Computed properties of Li2NbVSe4 (P-6m2)

The starting structure is a calculated one from the Open Quantum Materials Database.

Structure relaxed by PBEsol in the program VASP. Also run on that structure: the hybrid HSE06 (VASP). Relaxed separately: the machine-learned potential PET-OMat-S and r2SCAN (GPAW).

Computing times, on virtual CPUs of a shared Intel Xeon server
Method | k-points | One run
PBEsol (VASP) | 8×8×2 | not given
r2SCAN (GPAW) | 8×8×2 | 2.1 min on 2 CPUs
r2SCAN-L (VASP) | 8×8×2 | not given
r2SCAN0 (VASP) | 5×5×1 | not given
HSE06 (VASP) | 6×6×2 | not given
RPA@r2SCAN (VASP) | n/a | not given
PET-OMat-S | n/a | under 1 s on 1 CPU
One run is the wall time to compute the 8-atom cell from scratch, at fixed geometry with those k-points, plus any analysis of its bands, orbitals and charges, which differs between methods. Semilocal runs correct the energies, forces and stresses of HSE06 (VASP) for a coarse k-mesh, and a single run's time leaves them out. The RPA's time for a cell covers about twenty starts of its program, on the primitive cell and several k-meshes, which count as one run.

The HSE06 k-mesh is coarse, which can put its gap about 0.1 eV off.

Band gap (eV): PBEsol gives 0.33, HSE06 gives 0.56, r2SCAN gives 0.26
Formation energy (eV/atom): PBEsol gives −1.056, PET-OMat-S gives −1.004, r2SCAN gives −1.148
Volume per atom (Å³): PBEsol gives 17.03, PET-OMat-S gives 17.80, r2SCAN gives 17.68
Bulk modulus (GPa): PBEsol gives 72, PET-OMat-S gives 63, r2SCAN gives 71
Harmonic-mean electron mass (m_e): PBEsol gives 1.001, HSE06 gives 0.586
Harmonic-mean hole mass (m_e): PBEsol gives 0.97, HSE06 gives 0.90
Shear modulus (GPa): PBEsol gives 51, PET-OMat-S gives 40, r2SCAN gives 50

In PBEsol the gap is indirect; the valence edge is mainly V d and Nb d; the conduction edge is mainly V d. r2SCAN0 typically makes a semiconductor's gap 0.7 eV too wide. The hybrid r2SCAN0 in the program VASP disagrees on the band gap, giving 1.29 eV.

At 0 K, PBEsol finds no imaginary vibration at the zone centre. The RPA's numerical error is about 5 meV per atom in a crystal with a clear gap and 15 in one without, or at times three times that, so it doesn't resolve smaller differences. In RPA@r2SCAN (VASP), at the PBEsol geometry and so with some strain energy, this crystal's formation energy from the elements is −1.161 eV/atom.

The crystal is hexagonal (P-6m2). Its primitive cell in fractional coordinates:
a, b, c = 3.426, 3.426, 13.4 Å; α, β, γ = 90°, 90°, 120°
Li 0 0 0.254
Li 0 0 0.746
V 0 0 0.5
Se 0.3333 0.6667 0.1248
Se 0.3333 0.6667 0.8752
Se 0.6667 0.3333 0.3857
Se 0.6667 0.3333 0.6143
Nb 0 0 0